Relaxed structures: Sn8Si4Ge11N

A second N atom was put on Ge sites at different distances from the first, in N-doped Sn2SiGe3. All runs used one cell of 24 atoms, in which the atoms and the lattice relaxed.

Sn8Si4Ge11N (Amm2), relaxed in r2SCAN:
{"group": "Amm2", "cell": {"a": 12.327, "b": 7.985, "c": 12.333}, "sites": [["Ge", "2a", 0, 0, 0.4895], ["Ge", "2a", 0, 0, 0.9894], ["Ge", "2b", 0.5, 0, 0.1397], ["Ge", "4c", 0.355, 0, 0.999], ["Ge", "4c", 0.3917, 0, 0.482], ["Ge", "8f", 0.3554, 0.2434, 0.8751], ["N", "2b", 0.5, 0, 0.6986], ["Si", "4d", 0, 0.2479, 0.8784], ["Si", "4e", 0.5, 0.1979, 0.7478], ["Sn", "4c", 0.1744, 0, 0.1101], ["Sn", "4c", 0.196, 0, 0.5981], ["Sn", "8f", 0.1747, 0.2436, 0.7629]]}

Sn8Si4Ge11N (Amm2), relaxed in PBEsol:
{"group": "Amm2", "cell": {"a": 12.473, "b": 7.778, "c": 12.284}, "sites": [["Ge", "2a", 0, 0, 0.4903], ["Ge", "2a", 0, 0, 0.9938], ["Ge", "2b", 0.5, 0, 0.1413], ["Ge", "4c", 0.3563, 0, 0.0006], ["Ge", "4c", 0.3961, 0, 0.4885], ["Ge", "8f", 0.3566, 0.2457, 0.8748], ["N", "2b", 0.5, 0, 0.689], ["Si", "4d", 0, 0.2464, 0.8779], ["Si", "4e", 0.5, 0.201, 0.746], ["Sn", "4c", 0.1761, 0, 0.1103], ["Sn", "4c", 0.1968, 0, 0.5872], ["Sn", "8f", 0.1753, 0.234, 0.7662]]}

Sn4Si2Ge5N (Cm), close pair, relaxed in r2SCAN:
{"group": "Cm", "cell": {"a": 12.03, "b": 7.355, "c": 12.862, "beta": 90.79}, "sites": [["Ge", "2a", 0.0052, 0, 0.3483], ["Ge", "2a", 0.0366, 0.5, 0.0004], ["Ge", "2a", 0.1314, 0, 0.4952], ["Ge", "2a", 0.4835, 0, 0.4572], ["Ge", "2a", 0.4968, 0.5, 0.6375], ["Ge", "2a", 0.4991, 0.5, 0.996], ["Ge", "4b", 0.3626, 0.233, 0.6357], ["Ge", "4b", 0.3794, 0.2494, 0.367], ["N", "2a", 0.1498, 0.5, 0.4842], ["N", "2a", 0.4138, 0, 0.5887], ["Si", "4b", 0.2297, 0.2954, 0.4936], ["Si", "4b", 0.3969, 0.2284, 0.0011], ["Sn", "2a", 0.0887, 0.5, 0.7963], ["Sn", "2a", 0.098, 0.5, 0.2031], ["Sn", "2a", 0.1059, 0, 0.8191], ["Sn", "2a", 0.1126, 0, 0.1714], ["Sn", "4b", 0.2813, 0.2586, 0.8282], ["Sn", "4b", 0.2893, 0.2543, 0.1758]]}

Sn4Si2Ge5N (Cm), close pair, relaxed in PBEsol:
{"group": "Cm", "cell": {"a": 11.939, "b": 7.283, "c": 12.856, "beta": 90.76}, "sites": [["Ge", "2a", 0.0088, 0, 0.3457], ["Ge", "2a", 0.043, 0.5, 0.0008], ["Ge", "2a", 0.1335, 0, 0.4944], ["Ge", "2a", 0.4848, 0, 0.459], ["Ge", "2a", 0.4954, 0.5, 0.9937], ["Ge", "2a", 0.4984, 0.5, 0.6367], ["Ge", "4b", 0.3624, 0.2349, 0.637], ["Ge", "4b", 0.3809, 0.2488, 0.3668], ["N", "2a", 0.1499, 0.5, 0.4833], ["N", "2a", 0.4169, 0, 0.5922], ["Si", "4b", 0.2315, 0.2952, 0.4932], ["Si", "4b", 0.3961, 0.2222, 0.0017], ["Sn", "2a", 0.0801, 0.5, 0.7928], ["Sn", "2a", 0.0901, 0.5, 0.2074], ["Sn", "2a", 0.1058, 0, 0.8184], ["Sn", "2a", 0.1123, 0, 0.1676], ["Sn", "4b", 0.2807, 0.265, 0.829], ["Sn", "4b", 0.2888, 0.2593, 0.1763]]}

Sn4Si2Ge5N (P1), middle pair, relaxed in r2SCAN:
24
Lattice="-3.8036 0.082 -5.8842 4.138 0.0295 -6.0794 0.1022 -12.2649 0.1256" pbc="T T T"
Si 1.968 -5.573 -9.08
Sn 2.125 -10.032 -8.963
Sn 2.001 -2.344 -9.018
Si -1.167 -5.876 -8.864
N 0.461 -5.611 -8.186
Sn -0.052 -2.443 -7.021
Sn 0.222 -9.898 -6.904
Ge 0.226 -5.138 -6.3
Ge 4.076 0.002 -6.042
Ge -3.694 -7.756 -5.865
Ge -0.027 -0.021 -5.825
Ge -3.377 -4.212 -5.558
Ge 0.157 -7.59 -5.518
Ge 2.261 -4.448 -4.842
Si 2.087 -0.02 -4.682
Ge 2.357 -7.854 -4.424
Si -1.979 -0.064 -4.37
Ge -1.881 -7.723 -4.192
N -2.146 -4.209 -4.061
Sn 2.076 -2.245 -3.415
Sn 2.223 -10.135 -3.152
Ge 0.373 -5.915 -1.577
Sn 0.183 -2.239 -1.336
Sn 0.198 -10.104 -1.246

Sn4Si2Ge5N (P1), middle pair, relaxed in PBEsol (doubtful: it relaxed to a cell whose proportions differ from the given one's by over 8%):
24
Lattice="-3.5787 0.066 -5.8692 3.9405 0.0319 -6.0944 0.0654 -12.5774 0.1075" pbc="T T T"
Sn -1.335 -10.327 -9.157
Sn 1.952 -10.271 -9.072
Si 1.935 -5.697 -9.05
Sn 1.818 -2.441 -9.077
Si -1.139 -6.026 -8.909
N 0.424 -5.69 -8.163
Sn -0.08 -2.576 -6.777
Sn 0.244 -10.141 -6.738
Ge 0 -5.336 -6.284
Ge -0.047 -0.034 -5.883
Ge 0.115 -7.763 -5.561
Ge -3.164 -4.397 -5.559
Ge 2.045 -4.594 -4.9
Si 2.012 -0.028 -4.717
Ge 2.249 -8.029 -4.451
Si -1.841 -0.088 -4.295
Ge -1.809 -7.872 -4.126
N -1.953 -4.355 -4.055
Sn 2.117 -2.317 -3.522
Ge 0.302 -6.052 -1.621
Sn 0.272 -2.326 -1.313
Sn 0.26 -10.343 -1.231
Ge 0.092 -7.999 -0.053
Ge -0.017 -0.042 -0.028

Sn4Si2Ge5N (Amm2), far pair, relaxed in r2SCAN:
{"group": "Amm2", "cell": {"a": 11.991, "b": 8.434, "c": 12.319}, "sites": [["Ge", "2a", 0, 0, 0.4849], ["Ge", "2a", 0, 0, 0.9886], ["Ge", "4c", 0.3709, 0, 0.0017], ["Ge", "4c", 0.3883, 0, 0.4787], ["Ge", "8f", 0.3471, 0.248, 0.8786], ["N", "2b", 0.5, 0, 0.0781], ["N", "2b", 0.5, 0, 0.7105], ["Si", "4d", 0, 0.2467, 0.8803], ["Si", "4e", 0.5, 0.1744, 0.7726], ["Sn", "4c", 0.1804, 0, 0.1162], ["Sn", "4c", 0.1947, 0, 0.6025], ["Sn", "8f", 0.171, 0.2429, 0.7549]]}

Sn4Si2Ge5N (Amm2), far pair, relaxed in PBEsol:
{"group": "Amm2", "cell": {"a": 12.048, "b": 8.364, "c": 12.118}, "sites": [["Ge", "2a", 0, 0, 0.4856], ["Ge", "2a", 0, 0, 0.9919], ["Ge", "4c", 0.3729, 0, 0.0035], ["Ge", "4c", 0.3907, 0, 0.4813], ["Ge", "8f", 0.3493, 0.246, 0.8787], ["N", "2b", 0.5, 0, 0.086], ["N", "2b", 0.5, 0, 0.6973], ["Si", "4d", 0, 0.2459, 0.8818], ["Si", "4e", 0.5, 0.1756, 0.765], ["Sn", "4c", 0.1816, 0, 0.1173], ["Sn", "4c", 0.1948, 0, 0.5992], ["Sn", "8f", 0.1712, 0.2399, 0.7571]]}
